Relaxed structures: Sr2HfSnO6

One point defect at a time was put into Sr2HfSnO6: O vacancy (4-fold site); Sr vacancy. The perfect cell has 30 atoms. Its lattice was held, and the atoms relaxed.

A neutral O vacancy (4-fold site) in Sr2HfSnO6 (I4/m), 30-atom cell, relaxed in PBEsol (Quantum ESPRESSO):
29
Lattice="0 5.6993 0 5.6993 0 0 -2.8496 -2.8496 -12.3416" pbc="T T T"
Sr 2.93 0.008 -10.266
Sr 0.05 2.666 -10.251
O 2.764 2.917 -10.297
O -0.075 0.109 -10.25
O -1.108 -1.747 -8.249
O 1.749 -1.104 -8.222
Hf 0.01 -0.018 -8.224
O -1.724 1.141 -8.22
O 1.135 1.725 -8.199
Sn 2.851 2.859 -8.225
O -0.01 0.01 -6.166
Sr 2.848 0.001 -6.171
Sr -0.001 2.851 -6.171
O 2.84 2.86 -6.176
Sn 0.001 0.009 -4.117
O 1.742 1.103 -4.093
O 4.599 1.745 -4.12
Hf 2.86 2.831 -4.118
O 1.125 3.991 -4.121
O 3.985 4.574 -4.143
Sr 2.9 -0.184 -2.09
Sr 0.08 2.857 -2.076
O 2.775 2.959 -2.092
O -0.086 0.067 -2.044
O 0.964 1.808 0
Sn 3.011 2.576 0
O 4.421 4.199 0
O 1.713 4.554 0
Hf 0.12 5.652 0

A neutral Sr vacancy in Sr2HfSnO6 (I4/m), 30-atom cell, relaxed in PBEsol (Quantum ESPRESSO):
{"group": "I-4", "cell": {"a": 5.699, "c": 24.683}, "sites": [["Hf", "2b", 0, 0, 0.5], ["Hf", "4e", 0, 0, 0.1691], ["O", "4e", 0, 0, 0.0829], ["O", "4e", 0, 0, 0.2502], ["O", "4e", 0, 0, 0.417], ["O", "8g", 0.1961, 0.3033, 0], ["O", "8g", 0.2036, 0.2949, 0.3348], ["O", "8g", 0.2202, 0.2795, 0.6587], ["Sn", "2a", 0, 0, 0], ["Sn", "4e", 0, 0, 0.332], ["Sr", "2c", 0, 0.5, 0.25], ["Sr", "4f", 0, 0.5, 0.0855], ["Sr", "4f", 0, 0.5, 0.5849]]}
